Relaxed structures: InGaS2Se

In InGaS2Se, every In atom was replaced by Al or Sb. Each began in the structure of InGaS2Se, and the atoms and the lattice relaxed within its symmetry.

InGaS2Se (Cm), relaxed in PBEsol (GPAW):
{"group": "Cm", "cell": {"a": 12.911, "b": 3.796, "c": 5.474, "beta": 114.99}, "sites": [["Ga", "2a", 0.16, 0, 0.153], ["In", "2a", 0.3385, 0.5, 0.8352], ["S", "2a", 0.1571, 0.5, 0.4092], ["S", "2a", 0.3362, 0, 0.1295], ["Se", "2a", 0.0082, 0, 0.7231]]}

InGaS2Se (Cm), relaxed in HSE06 (VASP):
{"group": "Cm", "cell": {"a": 13.152, "b": 3.829, "c": 5.587, "beta": 115.11}, "sites": [["Ga", "2a", 0.1603, 0, 0.1661], ["In", "2a", 0.3385, 0.5, 0.8398], ["S", "2a", 0.1648, 0.5, 0.9243], ["S", "2a", 0.3282, 0, 0.5443], ["Se", "2a", 0.0082, 0, 0.2755]]}

InGaS2Se (Cm), relaxed in LDA (SIESTA):
{"group": "Cm", "cell": {"a": 12.705, "b": 3.77, "c": 5.431, "beta": 115.04}, "sites": [["Ga", "2a", 0.1614, 0, 0.154], ["In", "2a", 0.3368, 0.5, 0.8334], ["S", "2a", 0.1521, 0.5, 0.4053], ["S", "2a", 0.3406, 0, 0.14], ["Se", "2a", 0.0091, 0, 0.7173]]}

AlGaS2Se (Cm), relaxed in r2SCAN (VASP):
{"group": "Cm", "cell": {"a": 12.64, "b": 3.698, "c": 5.403, "beta": 115.15}, "sites": [["Al", "2a", 0.3378, 0.5, 0.8383], ["Ga", "2a", 0.1616, 0, 0.1636], ["S", "2a", 0.1722, 0.5, 0.9132], ["S", "2a", 0.3296, 0, 0.5776], ["Se", "2a", 0.4988, 0.5, 0.2572]]}

AlGaS2Se (Cm), relaxed in PBEsol (GPAW):
{"group": "Cm", "cell": {"a": 12.535, "b": 3.683, "c": 5.358, "beta": 115.14}, "sites": [["Al", "2a", 0.3382, 0.5, 0.8403], ["Ga", "2a", 0.1614, 0, 0.1641], ["S", "2a", 0.167, 0.5, 0.8996], ["S", "2a", 0.3348, 0, 0.5766], ["Se", "2a", 0.4986, 0.5, 0.2693]]}

AlGaS2Se (Cm), relaxed in HSE06 (VASP):
{"group": "Cm", "cell": {"a": 12.663, "b": 3.694, "c": 5.415, "beta": 115.18}, "sites": [["Al", "2a", 0.3378, 0.5, 0.8385], ["Ga", "2a", 0.1617, 0, 0.1634], ["S", "2a", 0.1729, 0.5, 0.915], ["S", "2a", 0.3288, 0, 0.5777], ["Se", "2a", 0.4988, 0.5, 0.2554]]}

AlGaS2Se (Cm), relaxed in LDA (SIESTA):
{"group": "Cm", "cell": {"a": 12.357, "b": 3.653, "c": 5.294, "beta": 115.25}, "sites": [["Al", "2a", 0.1628, 0, 0.1603], ["Ga", "2a", 0.3373, 0.5, 0.8349], ["S", "2a", 0.1618, 0.5, 0.4242], ["S", "2a", 0.3372, 0, 0.1069], ["Se", "2a", 0.0008, 0, 0.7237]]}

SbGaS2Se (Cm), unstable to distortion according to a learned potential, relaxed in PBEsol (GPAW):
{"group": "Cm", "cell": {"a": 11.618, "b": 3.68, "c": 7.165, "beta": 115.19}, "sites": [["Ga", "2a", 0.3374, 0.5, 0.845], ["S", "2a", 0.1448, 0.5, 0.8916], ["S", "2a", 0.3211, 0, 0.648], ["Sb", "2a", 0.2027, 0, 0.1666], ["Se", "2a", 0.494, 0.5, 0.1988]]}

SbGaS2Se (Cm), unstable to distortion according to a learned potential, relaxed in HSE06 (VASP):
{"group": "Cm", "cell": {"a": 11.98, "b": 3.673, "c": 7.679, "beta": 116.06}, "sites": [["Ga", "2a", 0.339, 0.5, 0.8451], ["S", "2a", 0.155, 0.5, 0.9088], ["S", "2a", 0.3101, 0, 0.6631], ["Sb", "2a", 0.2, 0, 0.1579], ["Se", "2a", 0.4959, 0.5, 0.1752]]}

SbGaS2Se (Cm), unstable to distortion according to a learned potential, relaxed in LDA (SIESTA) (doubtful: it relaxed to a cell whose proportions differ from the given one's by over 8%):
{"group": "Cm", "cell": {"a": 11.53, "b": 3.682, "c": 6.633, "beta": 112.26}, "sites": [["Ga", "2a", 0.3384, 0.5, 0.8475], ["S", "2a", 0.139, 0.5, 0.8652], ["S", "2a", 0.3431, 0, 0.6487], ["Sb", "2a", 0.1943, 0, 0.1666], ["Se", "2a", 0.4852, 0.5, 0.222]]}
